Crystal record: K3LaY2Te6 (C2/m)

K3LaY2Te6 was modelled from KLaTe2 (R-3m) by replacing 66.7% of the La by Y in an ordered pattern.

PBEsol: plane-wave DFT (VASP), gave the structure
HSEsol: hybrid DFT (VASP), at the PBEsol geometry

Computing times, on virtual CPUs of a shared Intel Xeon server
Method | k-points | One run
PBEsol (VASP) | 4×4×3 | 4.3 min on 2 CPUs
HSEsol (VASP) | 2×2×2 | 6.7 min on 4 CPUs
One run is the wall time to compute the 12-atom cell from scratch, at fixed geometry with those k-points, plus any analysis of its bands, orbitals and charges, which differs between methods.

Spin-orbit coupling is left out of the properties listed below, though the crystal holds Te. The thermal expansion is from quasi-harmonic theory to first order, for the perfect crystal. Against 85 measured crystals, PBEsol's mean coefficient was typically 8% off in insulators and 12% in metals, mostly too low, and one time in ten a quarter off or more. The phonons were computed in supercells, with k-meshes of their own. The learned potential's expansion is only a rough guide: typically 10% off PBEsol's, and at times a third or more.

The crystal is monoclinic (C2/m). Its primitive cell in POSCAR format:
K3LaY2Te6
1.0
-6.7421 -3.8935 0.0014
-6.7413 3.8921 0.0029
2.2496 -1.2988 -8.1053
K Te La Y
3 6 1 2
Direct
0 0.5 0.5
0.3269 0.8365 0.5
0.6731 0.1635 0.5
0 0.7262 0.2119
0.3442 0.0713 0.213
0.6558 0.4155 0.213
0.3442 0.5845 0.787
0.6558 0.9287 0.787
0 0.2738 0.7881
0 0 0
0.3343 0.3329 0
0.6657 0.6671 0

Band gap (eV): PBEsol gives 1.28, HSEsol gives 1.97
Formation energy (eV/atom): PBEsol gives −1.408
Volume per atom (Å³): PBEsol gives 35.45
Mean linear thermal expansion coefficient at 300 K (10⁻⁶/K): PBEsol gives 18.2

In PBEsol the gap is indirect; the valence edge is mainly Te p; the conduction edge is mainly Y d and La d.

At 0 K, PBEsol finds no imaginary vibration at the zone centre. Its PBEsol energy of mixing from KLaTe2 and KYTe2 in the R-3m structure is +4 meV/atom.